Computed properties of AuAg2Ga2 (Aea2)

AuAg2Ga2 was derived from AuAg2Sn2 (Aea2; itself made from AuSn4 by substitution) by replacing Sn by In, then replacing In by Ga.

How was it computed?
PBEsol: plane-wave DFT (VASP), gave the structure

Computing times, on virtual CPUs of a shared server
Method | k-points | One run
PBEsol (VASP) | 5×7×7 | 2 min on 2 CPUs
One run is the wall time to compute the 10-atom cell from scratch, at fixed geometry with those k-points, plus any analysis of its bands, orbitals and charges, which differs between methods.

A machine-learned potential finds that this structure, once disturbed, distorts and gains at least 31 meV per atom. The density of states is a broadened average over interpolated bands, and can be 20% or more from the value at the Fermi level itself. In a related crystal, the density of states at E_F still moved on a denser k-mesh.

Where are the atoms?
Orthorhombic, Aea2 (No. 41), with a = 7.106 Å, b = 5.587 Å, c = 8.908 Å
Ag 8b (0.182, 0.131, 0.350)
Ga 8b (0.160, 0.401, 0.113)
Au 4a (0, 0, 0.033)

What does the calculation predict?
Property | PBEsol
Formation energy (eV/atom) | −0.014
Volume per atom (Å³) | 17.68
Density of states at E_F (states/eV per atom) | 0.35

It has no band gap in PBEsol. The machine-learned potential SevenNet-l3i5 has no result, as its cell changes shape by over a third as it relaxes.